Hf4Mo3 (R-3m)

Hf4Mo3 was modelled from Nb4Mo3 (R-3m) by replacing Nb by Hf.

How was it computed?
r2SCAN: meta-GGA DFT (our DFT code), gave the structure
PBEsol: plane-wave DFT (our DFT code), relaxed for itself
SevenNet-0: machine-learned potential, relaxed for itself
SCAN+rVV10: meta-GGA DFT (VASP), relaxed for itself

Computing times, on virtual CPUs of a shared AMD EPYC server
Method | k-points | One run
r2SCAN (our DFT code) | 11×11×11 | 2.6 min on 1 CPU
PBEsol (our DFT code) | 11×11×11 | 72 s on 1 CPU
SCAN+rVV10 (VASP) | 11×11×11 | not given
r2SCAN+SOC (our DFT code) | 11×11×11 | 5.8 min on 12 CPUs
SevenNet-0 | n/a | under 1 s on 1 CPU
One run is the wall time to compute the 7-atom cell from scratch, at fixed geometry with those k-points, plus any analysis of its bands, orbitals and charges, which differs between methods.

SCAN+rVV10 is the meta-GGA SCAN with nonlocal correlation for dispersion forces. The density of states is a broadened average over interpolated bands, and can be 20% or more from the value at the Fermi level itself.

What does the calculation predict?
Property | r2SCAN | PBEsol | SevenNet-0 | SCAN+rVV10
Formation energy (eV/atom) | 0.106 | 0.089 | −0.062 | 0.056
Volume per atom (Å³) | 18.80 | 18.19 | 18.93 | 18.20
Bulk modulus (GPa) | 144 | 152 | n/a | n/a
Density of states at E_F (states/eV per atom) | 1.15 | 1.32 | n/a | 1.20
Shear modulus (GPa) | 33 | 33 | n/a | n/a
Debye temperature from elasticity (K) | 204 | 203 | n/a | n/a
Highest phonon at Γ (cm⁻¹) | n/a | 180 | 149 | n/a

It has no band gap in r2SCAN, and the states at the Fermi level are mainly Hf d and Mo d.

What is known of its stability?
At 0 K, PBEsol finds no imaginary vibration at the zone centre, though SevenNet-0 finds almost no stiffness against one strain. In r2SCAN it is unstable against its elements.

Where are the atoms?
The crystal is trigonal (R-3m). Its primitive cell in fractional coordinates:
a, b, c = 4.625, 4.625, 7.591 Å; α, β, γ = 107.74°, 90°, 120°
Hf 0.7096 0.4191 0.1287
Hf 0.2904 0.5809 0.8713
Hf 0.5667 0.1334 0.7001
Hf 0.4333 0.8666 0.2999
Mo 0 0 0
Mo 0.8518 0.7036 0.5554
Mo 0.1482 0.2964 0.4446